Crystal record: PbSi5N8 (Pm)

This crystal was built from GeSi5N8 (Pm; itself made from Si3N4 by substitution) by replacing Ge by Pb.

Method
The DFT code relaxed the cell in PBE, with the DFT code's soft PAW datasets, plane waves to 420 eV, Gaussian smearing of 0.02 eV. That geometry also served for the hybrid HSE06 and r2SCAN. A copy was also relaxed with the machine-learned potential PET-OMat-S.

Computing times, on virtual CPUs of a shared Intel Xeon (Granite Rapids) server
Method | k-points | One run
PBE | 4×9×4 | 1.7 min on 1 CPU
r2SCAN | 4×9×4 | 71 s on 1 CPU
HSE06 | 2×5×2 | 2.6 min on 1 CPU
PET-OMat-S | n/a | 1 s on 1 CPU
One run is the wall time to compute the 14-atom cell from scratch, at fixed geometry with those k-points, plus any analysis of its bands, orbitals and charges, which differs between methods.

Spin-orbit coupling is left out of the properties listed below, though the crystal holds Pb.

Structure
The crystal is monoclinic (Pm). Its primitive cell in POSCAR format:
PbSi5N8
1.0
7.7363 0 -0.0659
0 3.0172 0
-3.9254 0 7.021
N Si Pb
8 5 1
Direct
0.3416 0 0.6862
0.6462 0.5 0.3468
0.9649 0 0.6743
0.2987 0.5 0.9754
0.6433 0.5 0.6662
0.3088 0 0.293
0.0636 0.5 0.3853
0.7614 0 0.9826
0.2281 0 0.8302
0.3852 0.5 0.2318
0.8206 0.5 0.5917
0.1886 0 0.4335
0.5893 0 0.7452
0.7598 0.5 0.1578

Si has 4 N at 1.70 to 1.83 Å; Pb has 4 N at 2.07 to 2.15 Å.

Stability
At 0 K, PET-OMat-S finds no imaginary vibration in a supercell of 56 atoms.

Properties
Property | Method and value
Band gap (eV) | PBE gives 1.53, HSE06 gives 2.77, r2SCAN gives 1.84
Formation energy (eV/atom) | PBE gives −0.548, PET-OMat-S gives −0.654
Volume per atom (Å³) | PBE gives 11.65, PET-OMat-S gives 11.61
Bulk modulus (GPa) | PET-OMat-S gives 149
Harmonic-mean electron mass (m_e) | PBE gives 0.559

In PBE the gap is indirect; the valence edge is mainly N p; the conduction edge is mainly N p and Pb s.